La2CoRhSi6 (Amm2)

This crystal was derived from LaCoSi3 (I4mm) by replacing 50% of the Co by Rh in an ordered pattern.

How was it computed?
r2SCAN: meta-GGA DFT (our DFT code), gave the structure
HSE06: hybrid DFT (our DFT code), relaxed for itself
PBEsol: plane-wave DFT (our DFT code), relaxed for itself

Computing times, on virtual CPUs of a shared AMD EPYC server
Method | k-points | One run
r2SCAN (our DFT code) | 7×7×6 | 2.4 min on 1 CPU
PBEsol (our DFT code) | 7×7×6 | 71 s on 1 CPU
TASK (VASP) | 7×7×6 | not given
r2SCAN+rVV10 (our DFT code) | 7×7×6 | 60 s on 1 CPU
HISS (our DFT code) | 7×7×6 | 2 min on 6 CPUs
HSE06 (our DFT code) | 7×7×6 | 90 s on 6 CPUs
PBEsol+DMFT (w2dynamics) | 6×6×6 | not given
One run is the wall time to compute the 10-atom cell from scratch, at fixed geometry with those k-points, plus any analysis of its bands, orbitals and charges, which differs between methods. DMFT's k-points and times are for primitive cells, which can have fewer atoms, and one run covers its bands and all the iterations of its loop.

The properties listed below are for a state with no moment on Co. HSE06 tends to make a metal's bands too wide and its moments too large, so a GGA is often nearer to measurement. The density of states is a broadened average over interpolated bands, and can be 20% or more from the value at the Fermi level itself.

What does the calculation predict?
Property | Method and value
Formation energy (eV/atom) | r2SCAN gives −0.749, HSE06 gives −0.777, PBEsol gives −0.842
Volume per atom (Å³) | r2SCAN gives 17.37, HSE06 gives 17.13, PBEsol gives 16.98
Bulk modulus (GPa) | HSE06 gives 127, PBEsol gives 126
Density of states within 0.4 eV of E_F (states/eV per atom) | r2SCAN gives 0.33, HSE06 gives 0.27, PBEsol gives 0.35
Shear modulus (GPa) | HSE06 gives 78, PBEsol gives 73
Debye temperature from elasticity (K) | HSE06 gives 466, PBEsol gives 451

It has no band gap in r2SCAN. It has none in HISS or HSE06 either. Dynamical mean-field theory (PBEsol+DMFT in w2dynamics; U = 7.3 eV and J = 0.88 eV on Co d; U = 4.5 eV and J = 0.67 eV on Rh d; no 4f states) describes the paramagnet at 600 K. Such results depend on U and J. The paramagnet is a Fermi liquid. It has a mass enhancement of 1.1 and no large unscreened d moment.

What is known of its stability?
At 0 K, r2SCAN finds no imaginary vibration at the zone centre.

Where are the atoms?
{"space_group": "Amm2 (No. 38)", "abc_angstrom": [5.971, 5.967, 9.751], "angles": [90, 90, 90], "sites": [["Si", "2b", 0.5, 0, 0.9206], ["Si", "2a", 0, 0, 0.4112], ["Si", "8f", 0.2587, 0.2411, 0.259], ["Rh", "2a", 0, 0, 0.656], ["Co", "2b", 0.5, 0, 0.1561], ["La", "2a", 0, 0, 0.9972], ["La", "2b", 0.5, 0, 0.503]]}